Computed properties of Pb2FeNbO6 (Amm2)

Pb2FeNbO6 was derived from Ba2FeNbO6 (Amm2; itself made from BaTiO3 by substitution) by replacing Ba by Pb.

The geometry is from PBE (VASP, 520 eV cutoff) under symmetry constraints. Single-point runs followed with rSCAN (VASP). Values from the machine-learned potential PET-OMat-S follow a separate relaxation.

Computing times, on virtual CPUs of a shared server
Method | k-points | One run
PBE (VASP) | 4×8×8 | 3.4 min on 8 CPUs
rSCAN (VASP) | 4×8×8 | 4.2 min on 16 CPUs
PET-OMat-S | n/a | under 1 s on 1 CPU
One run is the wall time to compute the 10-atom cell from scratch, at fixed geometry with those k-points, plus any analysis of its bands, orbitals and charges, which differs between methods.

The density of states is a broadened average over interpolated bands, and can be 20% or more from the value at the Fermi level itself. PBE often misses the gap of magnetic compounds like this one. The spins were started parallel, and another order may lie lower.

Property | Method and value
Formation energy (eV/atom) | PBE gives −1.719
Spin moment per atom (μB) | PBE gives 0.43, rSCAN gives 0.49
Volume per atom (Å³) | PBE gives 13.38, PET-OMat-S gives 13.70
Bulk modulus (GPa) | PET-OMat-S gives 97
Density of states at E_F (states/eV per atom) | PBE gives 0.26, rSCAN gives 0.09

It has no band gap in PBE, and the states at the Fermi level are mainly Fe d.

A sample of this composition has been made, with a cell that fits Cm (Matteppanavar et al., 2015).

At 0 K, PET-OMat-S finds no imaginary vibration in a supercell of 40 atoms.

The crystal is orthorhombic, Amm2 (No. 38), with a = 8.214 Å, b = 5.664 Å, c = 5.750 Å. Its sites are O 4d (0, 0.245, 0.233), 4c (0.260, 0, 0.466), 4e (1/2, 0.246, 0.227); Fe 2a (0, 0, 0.503); Nb 2b (1/2, 0, 0.517); Pb 4c (0.221, 0, 0.044).